Relaxed structures: V6PtNi

One point defect at a time was put into V6PtNi: Ni-on-V antisite; Pt vacancy; Ni-on-Pt antisite. The perfect cell has 32 atoms. Its lattice was held, and the atoms relaxed.

V6PtNi (Pm-3), relaxed in PBEsol:
{"group": "Pm-3", "cell": {"a": 4.687}, "sites": [["Ni", "1a", 0, 0, 0], ["Pt", "1b", 0.5, 0.5, 0.5], ["V", "6g", 0, 0.2446, 0.5]]}

A neutral Ni-on-V antisite in V6PtNi (Pm-3), 32-atom cell, relaxed in r2SCAN:
{"group": "Imm2", "cell": {"a": 9.43, "b": 9.43, "c": 9.43}, "sites": [["Ni", "2a", 0, 0, 0.1302], ["Ni", "4c", 0.2473, 0.5, 0.7524], ["Ni", "4c", 0.2477, 0.5, 0.2498], ["Pt", "4d", 0, 0.2497, 0.9975], ["Pt", "4d", 0, 0.2517, 0.4989], ["V", "2a", 0, 0, 0.3795], ["V", "2a", 0, 0, 0.6284], ["V", "2a", 0, 0, 0.8655], ["V", "2b", 0, 0.5, 0.1273], ["V", "2b", 0, 0.5, 0.3729], ["V", "2b", 0, 0.5, 0.6269], ["V", "2b", 0, 0.5, 0.8728], ["V", "8e", 0.1261, 0.2463, 0.2474], ["V", "8e", 0.1296, 0.2487, 0.748], ["V", "8e", 0.2475, 0.1206, 0.0028], ["V", "8e", 0.2489, 0.1238, 0.5016]]}

A neutral Ni-on-V antisite in V6PtNi (Pm-3), 32-atom cell, relaxed in PBEsol:
{"group": "Imm2", "cell": {"a": 9.375, "b": 9.375, "c": 9.375}, "sites": [["Ni", "2b", 0, 0.5, 0.1291], ["Ni", "4c", 0.2471, 0, 0.2498], ["Ni", "4c", 0.2475, 0, 0.7521], ["Pt", "4d", 0, 0.2481, 0.4994], ["Pt", "4d", 0, 0.2501, 0.9977], ["V", "2a", 0, 0, 0.1272], ["V", "2a", 0, 0, 0.3733], ["V", "2a", 0, 0, 0.6269], ["V", "2a", 0, 0, 0.8725], ["V", "2b", 0, 0.5, 0.3796], ["V", "2b", 0, 0.5, 0.6286], ["V", "2b", 0, 0.5, 0.8652], ["V", "8e", 0.126, 0.254, 0.2475], ["V", "8e", 0.1298, 0.2512, 0.7482], ["V", "8e", 0.2473, 0.3792, 0.0026], ["V", "8e", 0.2488, 0.3764, 0.5016]]}

A neutral Pt vacancy in V6PtNi (Pm-3), 32-atom cell, relaxed in r2SCAN:
{"group": "Im-3", "cell": {"a": 9.43}, "sites": [["Ni", "8c", 0.25, 0.25, 0.25], ["Pt", "6b", 0, 0, 0.5], ["V", "24g", 0, 0.2422, 0.1266], ["V", "24g", 0, 0.2516, 0.373]]}

A neutral Pt vacancy in V6PtNi (Pm-3), 32-atom cell, relaxed in PBEsol:
{"group": "Im-3", "cell": {"a": 9.375}, "sites": [["Ni", "8c", 0.25, 0.25, 0.25], ["Pt", "6b", 0, 0, 0.5], ["V", "24g", 0, 0.2428, 0.1265], ["V", "24g", 0, 0.2517, 0.3726]]}

A neutral Ni-on-Pt antisite in V6PtNi (Pm-3), 32-atom cell, relaxed in r2SCAN:
{"group": "Im-3", "cell": {"a": 9.43}, "sites": [["Ni", "2a", 0, 0, 0], ["Ni", "8c", 0.25, 0.25, 0.25], ["Pt", "6b", 0, 0, 0.5], ["V", "24g", 0, 0.2456, 0.1261], ["V", "24g", 0, 0.2502, 0.3723]]}

A neutral Ni-on-Pt antisite in V6PtNi (Pm-3), 32-atom cell, relaxed in PBEsol:
{"group": "Im-3", "cell": {"a": 9.375}, "sites": [["Ni", "2a", 0, 0, 0], ["Ni", "8c", 0.25, 0.25, 0.25], ["Pt", "6b", 0, 0, 0.5], ["V", "24g", 0, 0.2455, 0.1261], ["V", "24g", 0, 0.2503, 0.3722]]}
